Relaxed structures: TiHfTaSe6

In TiHfTaSe6, every Hf atom was replaced by Zr, Mo or Sn. Each began in the structure of TiHfTaSe6, and the atoms and the lattice relaxed within its symmetry.

TiHfTaSe6 (P3m1), relaxed in vdW-DF3-opt2 (Quantum ESPRESSO):
{"group": "P3m1", "cell": {"a": 3.571, "c": 18.319}, "sites": [["Hf", "1a", 0, 0, 0.9983], ["Se", "1b", "1/3", "2/3", 0.0882], ["Se", "1b", "1/3", "2/3", 0.4239], ["Se", "1b", "1/3", "2/3", 0.7479], ["Se", "1c", "2/3", "1/3", 0.2485], ["Se", "1c", "2/3", "1/3", 0.5827], ["Se", "1c", "2/3", "1/3", 0.9088], ["Ta", "1a", 0, 0, 0.3363], ["Ti", "1a", 0, 0, 0.6655]]}

TiZrTaSe6 (P3m1), relaxed in vdW-DF3-opt2 (Quantum ESPRESSO):
{"group": "P3m1", "cell": {"a": 3.575, "c": 18.293}, "sites": [["Se", "1b", "1/3", "2/3", 0.0896], ["Se", "1b", "1/3", "2/3", 0.4239], ["Se", "1b", "1/3", "2/3", 0.7481], ["Se", "1c", "2/3", "1/3", 0.2483], ["Se", "1c", "2/3", "1/3", 0.5829], ["Se", "1c", "2/3", "1/3", 0.9071], ["Ta", "1a", 0, 0, 0.3361], ["Ti", "1a", 0, 0, 0.6658], ["Zr", "1a", 0, 0, 0.9982]]}

TiMoTaSe6 (P3m1), unstable to distortion according to a learned potential, relaxed in vdW-DF3-opt2 (Quantum ESPRESSO):
{"group": "P3m1", "cell": {"a": 3.432, "c": 18.448}, "sites": [["Mo", "1a", 0, 0, 0.997], ["Se", "1b", "1/3", "2/3", 0.0853], ["Se", "1b", "1/3", "2/3", 0.4248], ["Se", "1b", "1/3", "2/3", 0.7536], ["Se", "1c", "2/3", "1/3", 0.2439], ["Se", "1c", "2/3", "1/3", 0.5835], ["Se", "1c", "2/3", "1/3", 0.9089], ["Ta", "1a", 0, 0, 0.3344], ["Ti", "1a", 0, 0, 0.6685]]}

TiSnTaSe6 (P3m1), relaxed in vdW-DF3-opt2 (Quantum ESPRESSO):
{"group": "P3m1", "cell": {"a": 3.618, "c": 18.308}, "sites": [["Se", "1b", "1/3", "2/3", 0.0902], ["Se", "1b", "1/3", "2/3", 0.4238], ["Se", "1b", "1/3", "2/3", 0.7455], ["Se", "1c", "2/3", "1/3", 0.2504], ["Se", "1c", "2/3", "1/3", 0.5822], ["Se", "1c", "2/3", "1/3", 0.9077], ["Sn", "1a", 0, 0, 0.9988], ["Ta", "1a", 0, 0, 0.3372], ["Ti", "1a", 0, 0, 0.6641]]}
